Relaxed structures: NaLi2S3

In NaLi2S3, every S atom was replaced by O or Te. Each began in the structure of NaLi2S3, and the atoms and the lattice relaxed within its symmetry.

NaLi2S3 (Amm2), unstable to distortion according to a learned potential, relaxed in PBEsol (VASP):
{"group": "Amm2", "cell": {"a": 5.026, "b": 12.351, "c": 7.125}, "sites": [["Li", "2a", 0, 0, 0.6822], ["Li", "2b", 0.5, 0, 0.3649], ["Li", "4e", 0.5, 0.1687, 0.8204], ["Na", "4d", 0, 0.157, 0.1565], ["S", "4c", 0.2904, 0, 0.9817], ["S", "8f", 0.2156, 0.1585, 0.5089]]}

NaLi2S3 (Amm2), unstable to distortion according to a learned potential, relaxed in LDA (SIESTA):
{"group": "Amm2", "cell": {"a": 4.966, "b": 12.204, "c": 7.011}, "sites": [["Li", "2a", 0, 0, 0.6825], ["Li", "2b", 0.5, 0, 0.3538], ["Li", "4e", 0.5, 0.1731, 0.8246], ["Na", "4d", 0, 0.1578, 0.1567], ["S", "4c", 0.2861, 0, 0.9838], ["S", "8f", 0.2212, 0.1592, 0.5084]]}

NaLi2Te3 (P-62m), unstable to distortion according to a learned potential, relaxed in LDA (SIESTA):
{"group": "P-62m", "cell": {"a": 7.754, "c": 6.069}, "sites": [["Li", "1a", 0, 0, 0], ["Li", "3g", 0, 0.3458, 0.5], ["Na", "2c", "1/3", "2/3", 0], ["Te", "6i", 0, 0.6838, 0.2541]]}
